Relaxed structures: KH2N

Films of KH2N were cut with (010) or (100) faces. Each has the bulk's composition, and bare surfaces. Indices refer to the conventional cell of the ordered crystal (P21212). The in-plane lattice was held at the bulk's, and all atoms relaxed.

KH2N (P21212), relaxed in PBEsol (our DFT code):
{"group": "P2_12_12", "cell": {"a": 4.596, "b": 5.264, "c": 4.17}, "sites": [["H", "4c", 0.1023, 0.6246, 0.4763], ["K", "2a", 0, 0, 0.0641], ["N", "2b", 0, 0.5, 0.3207]]}

KH2N (P21212), relaxed in r2SCAN (GPAW):
{"group": "P2_12_12", "cell": {"a": 4.583, "b": 5.39, "c": 4.099}, "sites": [["H", "4c", 0.0869, 0.6279, 0.4839], ["K", "2a", 0, 0, 0.0814], ["N", "2b", 0, 0.5, 0.3264]]}

The (010) surface of KH2N (P21212), 10.5 Å film, relaxed in PBEsol (our DFT code):
16
Lattice="4.1694 0 0 0 4.5961 0 0 0 22.211" pbc="T T F"
H 1.218 2.11 6.141
N 0.963 2.086 7.142
K 3.479 4.51 7.18
H 1.845 2.371 7.599
H 1.932 0.228 9.243
K 0.211 2.244 9.776
N 2.711 4.543 9.862
H 2.216 3.97 10.573
H 1.953 1.672 11.638
N 1.458 2.245 12.348
K 3.958 4.542 12.435
H 2.237 2.526 12.968
H 2.324 0.073 14.612
K 0.691 2.212 15.031
N 3.206 4.384 15.069
H 2.951 4.408 16.07

The (010) surface of KH2N (P21212), 10.5 Å film, relaxed in r2SCAN (GPAW):
16
Lattice="4.0987 0 0 0 4.5811 0 0 0 22.211" pbc="T T F"
H 1.234 2.111 6.037
N 0.983 2.086 7.031
K 3.375 4.46 7.073
H 1.887 2.238 7.486
H 1.873 0.183 9.147
K 0.296 2.265 9.727
N 2.653 4.573 9.784
H 2.172 4.073 10.54
H 1.926 1.782 11.671
N 1.446 2.282 12.427
K 3.803 4.555 12.484
H 2.225 2.474 13.064
H 2.212 4.529 14.725
K 0.724 2.17 15.138
N 3.116 4.377 15.18
H 2.864 4.402 16.174

The (100) surface of KH2N (P21212), 9.2 Å film, relaxed in PBEsol (our DFT code):
16
Lattice="5.2648 0 0 0 4.1694 0 0 0 20.8323" pbc="T T F"
H 1.433 3.453 5.748
N 1.396 3.359 6.777
K 3.999 0.253 6.913
H 1.293 2.336 6.885
H 3.338 2.206 8.843
K 1.252 0.261 9.283
N 3.783 1.458 9.403
H 4.565 1.967 9.859
H 1.932 2.202 10.974
N 1.151 2.711 11.429
K 3.885 3.908 11.549
H 0.705 1.963 11.989
H 3.925 1.834 13.947
K 1.367 3.917 13.919
N 4.028 0.81 14.055
H 4.066 0.716 15.084
